Relaxed structures: In7As5Sb2

In In7As5Sb2, one In atom in 14 (site 4 of 4) was replaced by Sn or Pb. All runs used one cell of 28 atoms, in which the atoms and the lattice relaxed.

In7As5Sb2 (started in I-4m2), relaxed in BEEF-vdW (VASP):
{"group": "F222", "cell": {"a": 6.368, "b": 6.369, "c": 44.492}, "sites": [["As", "4b", 0, 0, 0.5], ["As", "8g", 0, 0, 0.0685], ["As", "8g", 0, 0, 0.2157], ["In", "4c", 0.25, 0.25, 0.25], ["In", "8h", 0.25, 0.25, 0.1029], ["In", "8h", 0.25, 0.25, 0.5342], ["In", "8h", 0.25, 0.25, 0.6813], ["Sb", "8g", 0, 0, 0.3579]]}

In7As5Sb2 (I-4m2), relaxed in HSE06 (our DFT code):
{"group": "I-4m2", "cell": {"a": 4.41, "c": 43.449}, "sites": [["As", "2b", 0, 0, 0.5], ["As", "4e", 0, 0, 0.0686], ["As", "4e", 0, 0, 0.2157], ["In", "2d", 0, 0.5, 0.75], ["In", "4f", 0, 0.5, 0.0343], ["In", "4f", 0, 0.5, 0.1813], ["In", "4f", 0, 0.5, 0.603], ["Sb", "4e", 0, 0, 0.3579]]}

Sn substituting for In (site 4 of 4) in In7As5Sb2 (I-4m2), 1 in 14, relaxed in r2SCAN (our DFT code):
28
Lattice="4.4305 -4.4383 0 4.4305 4.4383 0 -2.2153 -2.2191 21.8338" pbc="T T T"
As 6.646 -2.213 0.014
As 6.646 2.213 0.014
In 4.43 -2.219 1.533
In 4.431 2.219 1.533
As 4.425 -4.438 3.007
As 4.436 0 3.007
In 2.215 0 4.507
In 6.646 0 4.518
Sb 2.215 -2.216 6.214
Sb 2.216 2.216 6.214
In 4.43 -2.219 7.93
In 4.43 2.219 7.932
As 4.43 -4.438 9.42
As 4.431 0 9.42
In 2.215 0 10.91
In 6.646 0 10.911
As 2.212 -2.219 12.401
As 2.218 2.219 12.401
In 0 -2.219 13.894
In 4.43 -2.219 13.883
Sb 4.43 -4.433 15.607
Sb 4.431 -0.006 15.607
In 2.215 -4.438 17.313
In 2.215 0 17.313
As 2.227 -2.219 18.828
As 6.634 -2.219 18.828
Sn 0 -2.219 20.338
In 4.43 -2.219 20.343

Sn substituting for In (site 4 of 4) in In7As5Sb2 (I-4m2), 1 in 14, relaxed in PBEsol (our DFT code):
28
Lattice="4.4098 -4.4185 0 4.41 4.4186 0 -2.205 -2.2093 21.7414" pbc="T T T"
As 6.615 -2.202 0.015
As 6.615 2.203 0.015
In 4.41 -2.209 1.527
In 4.41 2.209 1.528
As 4.403 -4.418 2.997
As 4.417 0 2.997
In 2.205 0 4.487
In 6.615 0 4.502
Sb 2.204 -2.205 6.187
Sb 2.206 2.205 6.187
In 4.41 -2.209 7.896
In 4.41 2.209 7.898
As 4.409 -4.418 9.379
As 4.411 -0.001 9.379
In 2.205 0 10.863
In 6.615 0 10.865
As 2.2 -2.208 12.349
As 2.209 2.209 12.349
In 0 -2.209 13.839
In 4.41 -2.209 13.822
Sb 4.409 -4.41 15.54
Sb 4.41 -0.008 15.54
In 2.205 -4.419 17.239
In 2.205 0 17.238
As 2.216 -2.209 18.744
As 6.604 -2.209 18.744
Sn 0 -2.209 20.252
In 4.41 -2.209 20.257

Sn substituting for In (site 4 of 4) in In7As5Sb2 (I-4m2), 1 in 14, relaxed in BEEF-vdW (VASP):
28
Lattice="4.5123 -4.5203 0 4.513 4.521 0 -2.2565 -2.2605 22.2908" pbc="T T T"
As 2.256 -2.262 0.015
As 6.769 -2.258 0.015
In 4.512 -2.26 1.568
In 4.513 2.261 1.569
As 4.504 -4.52 3.076
As 4.521 0 3.076
In 2.256 0 4.605
In 6.769 0.001 4.622
Sb 2.255 -2.255 6.346
Sb 2.257 2.256 6.346
In 4.512 -2.26 8.093
In 4.513 2.261 8.095
As 4.511 -4.519 9.615
As 4.514 -0.001 9.615
In 2.256 0 11.137
In 6.769 0.001 11.139
As 2.251 -2.259 12.661
As 2.261 2.26 12.661
In 0 -2.26 14.191
In 4.512 -2.26 14.172
Sb 4.512 -4.511 15.931
Sb 4.513 -0.008 15.931
In 2.256 -4.52 17.668
In 2.256 0 17.667
As 2.262 -2.26 19.217
As 6.763 -2.26 19.217
Sn 0 -2.26 20.764
In 4.512 -2.26 20.768

Sn substituting for In (site 4 of 4) in In7As5Sb2 (I-4m2), 1 in 14, relaxed in HSE06 (our DFT code):
28
Lattice="4.4277 -4.435 0 4.4277 4.435 0 -2.2138 -2.2175 21.8418" pbc="T T T"
As 6.642 -2.212 0.012
As 6.641 2.212 0.012
In 4.428 -2.218 1.534
In 4.428 2.217 1.535
As 4.424 -4.435 3.013
As 4.432 0 3.013
In 2.214 0 4.515
In 6.642 0 4.522
Sb 2.213 -2.216 6.217
Sb 2.214 2.216 6.217
In 4.428 -2.218 7.931
In 4.428 2.217 7.932
As 0 0 9.422
As 4.428 0 9.422
In 2.214 0 10.914
In 6.642 0 10.915
As 2.211 -2.217 12.408
As 2.216 2.217 12.408
In 0 -2.217 13.902
In 4.428 -2.218 13.893
Sb 4.427 -4.43 15.612
Sb 4.428 -0.005 15.612
In 2.214 -4.435 17.315
In 2.214 0 17.314
As 2.224 -2.217 18.832
As 6.631 -2.218 18.832
Sn 0 -2.217 20.343
In 4.428 -2.218 20.348

Pb substituting for In (site 4 of 4) in In7As5Sb2 (I-4m2), 1 in 14, relaxed in r2SCAN (our DFT code):
28
Lattice="4.4407 -4.4372 0 4.4407 4.4373 0 -2.2204 -2.2187 21.9194" pbc="T T T"
As 6.661 -2.132 0.094
As 6.661 2.132 0.094
In 4.441 -2.219 1.579
In 4.441 2.219 1.578
As 0.02 -0.001 3.064
As 4.421 0.001 3.064
In 6.661 0 4.533
In 2.22 0 4.579
Sb 2.223 -2.231 6.261
Sb 6.659 -2.206 6.261
In 4.441 -2.219 7.973
In 4.441 2.219 7.964
As 0.003 -0.004 9.459
As 4.438 0.004 9.459
In 2.22 0 10.945
In 6.661 0 10.939
As 2.234 -2.22 12.429
As 6.648 -2.217 12.429
In 0 -2.219 13.888
In 4.441 -2.219 13.943
Sb 0.001 -0.025 15.627
Sb 4.44 0.025 15.627
In 2.22 -4.437 17.333
In 2.22 0 17.335
As 2.32 -2.219 18.827
As 6.562 -2.218 18.827
Pb 0 -2.219 20.411
In 4.441 -2.219 20.428

Pb substituting for In (site 4 of 4) in In7As5Sb2 (I-4m2), 1 in 14, relaxed in PBEsol (our DFT code):
28
Lattice="4.4203 -4.4186 0 4.4205 4.4188 0 -2.2102 -2.2094 21.817" pbc="T T T"
As 6.63 -2.131 0.087
As 6.631 2.131 0.087
In 4.42 -2.209 1.572
In 4.42 2.209 1.57
As 0.018 -0.001 3.049
As 4.403 0.001 3.049
In 6.631 0 4.512
In 2.21 0 4.557
Sb 2.213 -2.223 6.231
Sb 6.627 -2.196 6.231
In 4.42 -2.209 7.936
In 4.42 2.209 7.925
As 0.003 -0.005 9.413
As 4.417 0.005 9.413
In 2.21 0 10.896
In 6.631 0 10.888
As 2.224 -2.211 12.373
As 6.617 -2.208 12.373
In 0 -2.209 13.825
In 4.42 -2.209 13.881
Sb 0.001 -0.024 15.556
Sb 4.42 0.024 15.556
In 2.21 -4.419 17.254
In 2.21 0 17.255
As 2.302 -2.21 18.742
As 6.538 -2.209 18.742
Pb 0 -2.209 20.314
In 4.42 -2.209 20.333

Pb substituting for In (site 4 of 4) in In7As5Sb2 (I-4m2), 1 in 14, relaxed in BEEF-vdW (VASP):
28
Lattice="4.5281 -4.5248 0 4.5293 4.5259 0 -2.2646 -2.263 22.3746" pbc="T T T"
As 6.792 -2.18 0.092
As 6.794 2.182 0.092
In 4.528 -2.262 1.613
In 4.529 2.263 1.612
As 0.017 -0.001 3.131
As 4.511 0.001 3.131
In 6.793 0.001 4.636
In 2.264 0 4.675
Sb 2.266 -2.274 6.391
Sb 6.79 -2.25 6.391
In 4.528 -2.262 8.134
In 4.529 2.263 8.126
As 0.003 -0.004 9.653
As 4.526 0.004 9.653
In 2.264 0 11.172
In 6.793 0.001 11.167
As 2.277 -2.264 12.69
As 6.78 -2.26 12.69
In 0 -2.263 14.182
In 4.528 -2.262 14.236
Sb 0.001 -0.024 15.952
Sb 4.528 0.025 15.952
In 2.264 -4.525 17.689
In 2.264 0 17.691
As 2.359 -2.263 19.218
As 6.698 -2.261 19.218
Pb 0 -2.263 20.834
In 4.528 -2.262 20.851

Pb substituting for In (site 4 of 4) in In7As5Sb2 (I-4m2), 1 in 14, relaxed in HSE06 (our DFT code):
28
Lattice="4.4372 -4.4336 0 4.4373 4.4338 0 -2.2186 -2.2169 21.9242" pbc="T T T"
As 6.656 -2.135 0.088
As 6.656 2.135 0.088
In 4.437 -2.217 1.58
In 4.437 2.217 1.579
As 0.019 -0.001 3.067
As 4.419 0.001 3.067
In 6.656 0 4.539
In 2.219 0 4.583
Sb 2.221 -2.229 6.263
Sb 6.654 -2.204 6.263
In 4.437 -2.217 7.971
In 4.437 2.217 7.963
As 0.003 -0.003 9.459
As 4.434 0.004 9.459
In 2.219 0 10.948
In 6.656 0 10.942
As 2.231 -2.218 12.435
As 6.644 -2.215 12.435
In 0 -2.217 13.897
In 4.437 -2.217 13.949
Sb 0 -0.023 15.631
Sb 4.437 0.023 15.631
In 2.219 -4.434 17.335
In 2.219 0 17.336
As 2.311 -2.217 18.833
As 6.563 -2.217 18.833
Pb 0 -2.217 20.414
In 4.437 -2.217 20.429
